Relaxed structures: MgSiO3

In MgSiO3, one Mg atom in 6 was replaced by Li, Al or Cu. All runs used one cell of 30 atoms, in which the atoms and the lattice relaxed.

MgSiO3 (P-1), relaxed in PBE (VASP):
{"group": "P-1", "cell": {"a": 2.919, "b": 5.637, "c": 6.546, "alpha": 99.84, "beta": 102.88, "gamma": 90.0}, "sites": [["Mg", "2i", 0.3397, 0.6837, 0.6794], ["O", "2i", 0.1488, 0.0727, 0.2978], ["O", "2i", 0.169, 0.5859, 0.3381], ["O", "2i", 0.4776, 0.2526, 0.9551], ["Si", "2i", 0.0937, 0.794, 0.1875]]}

Li substituting for Mg in MgSiO3 (P-1), 1 in 6, spin-polarized, relaxed in PBE (VASP):
30
Lattice="1.2115 -2.897 -5.5294 6.4054 1.4463 0.2532 -1.2062 -5.8053 5.5366" pbc="T T T"
Si 6.162 -1.446 -4.187
O 7.014 -2.902 -3.877
O 4.929 -1.413 -3.131
O 2.617 -2.891 -2.239
Mg 4.748 -5.753 -1.574
Li 4.656 -2.906 -1.556
Mg 4.741 -0.048 -1.593
O 0.626 -4.365 -1.372
O 0.58 -1.448 -1.388
Si 1.467 -5.799 -1.087
Si 1.451 -2.907 -1.105
O 4.553 -4.346 -0.183
O 4.605 -1.462 -0.209
O 1.834 -5.811 0.482
O 1.804 -2.89 0.472
O 1.821 -0.005 0.463
Si 4.959 -4.352 1.37
Si 4.949 -1.46 1.363
O 5.827 -5.799 1.646
O 5.831 -2.907 1.66
Mg 1.693 -4.351 1.836
Mg 1.709 -7.268 1.853
Mg 1.712 -1.438 1.854
O 3.722 -1.492 2.426
O 3.748 -4.352 2.478
O 1.458 -5.802 3.337
O 1.472 -2.916 3.338
O -0.613 -4.35 4.149
Si 0.24 -5.807 4.438
O 3.421 -4.359 5.297

Al substituting for Mg in MgSiO3 (P-1), 1 in 6, relaxed in PBE (VASP):
30
Lattice="1.2091 -2.9741 -5.4233 6.3033 1.487 0.2276 -1.2083 -5.9517 5.4253" pbc="T T T"
O 3.024 -2.973 -4.938
Si 6.15 -1.503 -4.063
O 4.895 -4.373 -2.969
O 4.919 -1.59 -2.918
O 2.628 -5.937 -2.173
O 2.754 -2.985 -2.095
Al 4.645 -2.968 -1.564
Mg 4.664 -5.97 -1.539
Mg 4.683 0.017 -1.539
O 0.521 -4.47 -1.397
O 0.584 -1.472 -1.381
Si 1.39 -5.962 -1.09
Si 1.399 -2.971 -1.105
O 4.524 -4.351 -0.32
O 4.498 -1.594 -0.283
O 4.477 -7.441 -0.187
O 1.808 -5.939 0.465
O 1.794 -2.991 0.456
Si 4.876 -4.432 1.284
Si 4.895 -1.504 1.306
O 5.752 -0.059 1.536
O 5.701 -5.899 1.557
O 5.71 -2.971 1.597
Mg 1.612 -7.424 1.778
Mg 1.611 -4.462 1.788
Mg 1.599 -1.504 1.769
O 3.647 -4.45 2.374
O 1.445 -5.953 3.258
O -0.645 -4.477 4.069
Si 0.211 -5.947 4.348

Cu substituting for Mg in MgSiO3 (P-1), 1 in 6, spin-polarized, relaxed in PBE (VASP):
30
Lattice="1.1757 -2.9007 -5.4625 6.6033 1.4477 0.3352 -1.1724 -5.7997 5.4624" pbc="T T T"
Si 6.284 -1.457 -4.067
O 7.13 -2.907 -3.781
O 5.041 -4.342 -2.98
O 5.048 -1.466 -2.965
O 2.627 -2.891 -2.224
Mg 4.795 -5.79 -1.509
Cu 4.899 -2.902 -1.504
Mg 4.797 -0.011 -1.507
O 0.681 -4.373 -1.319
O 0.615 -1.438 -1.341
Si 1.483 -2.897 -1.066
Si 1.523 -5.807 -1.046
O 4.711 -7.252 -0.162
O 4.719 -4.327 -0.177
O 4.725 -1.473 -0.169
O 1.917 -5.816 0.515
O 1.88 -2.887 0.497
O 1.9 -0.001 0.493
Si 5.105 -4.341 1.396
Si 5.117 -1.455 1.402
O 5.94 -5.795 1.674
O 5.96 -2.901 1.697
Mg 1.804 -4.349 1.837
Mg 1.805 -7.265 1.854
Mg 1.784 -1.439 1.851
O 3.866 -4.347 2.476
O 1.562 -5.802 3.315
O 1.58 -2.91 3.322
O -0.521 -4.346 4.114
Si 0.323 -5.803 4.401
